Crystal record: Rb4PtPd (R-3m)

Rb4PtPd was built from K4PtPd (R-3m; itself made from K2Pt by substitution) by replacing K by Rb.

Structure relaxed by PBEsol in a DFT program. Also run on that structure: the hybrid PBEsol0. Relaxed separately: the machine-learned potential PET-OMat-S.

Computing times, on virtual CPUs of a shared Intel Xeon (Granite Rapids) server
Method | k-points | One run
PBEsol | 6×6×6 | 59 s on 1 CPU
PBEsol0 | 3×3×3 | 2.7 min on 1 CPU
PET-OMat-S | n/a | under 1 s on 1 CPU
One run is the wall time to compute the 6-atom cell from scratch, at fixed geometry with those k-points, plus any analysis of its bands, orbitals and charges, which differs between methods.

Spin-orbit coupling is left out of the properties listed below, though the crystal holds Pt. In PBEsol, the valence edge lies off the points of symmetry and was only roughly located, which at times puts the hole mass 10% or more off.

The crystal is trigonal (R-3m). Its primitive cell in fractional coordinates:
a, b, c = 5.548, 5.548, 9.616 Å; α, β, γ = 90°, 106.77°, 120°
Rb 0.2461 0.123 0.3691
Rb 0.7459 0.373 0.1189
Rb 0.2541 0.627 0.8811
Rb 0.7539 0.877 0.6309
Pd 0 0.5 0.5
Pt 0 0 0

Property | Method and value
Band gap (eV) | PBEsol gives 0.97, PBEsol0 gives 1.77
Formation energy (eV/atom) | PBEsol gives 0.178, PET-OMat-S gives 0.068
Volume per atom (Å³) | PBEsol gives 40.28, PET-OMat-S gives 44.04
Bulk modulus (GPa) | PBEsol gives 13, PET-OMat-S gives 12
Harmonic-mean hole mass (m_e) | PBEsol gives 1.71
Shear modulus (GPa) | PBEsol gives 6, PET-OMat-S gives 4
Debye temperature from elasticity (K) | PBEsol gives 113, PET-OMat-S gives 97
Highest TO phonon at Γ (cm⁻¹) | PBEsol gives 78, PET-OMat-S gives 73

In PBEsol the gap is indirect.

At 0 K, PBEsol finds no imaginary vibration at the zone centre. In PBEsol it is unstable against its elements.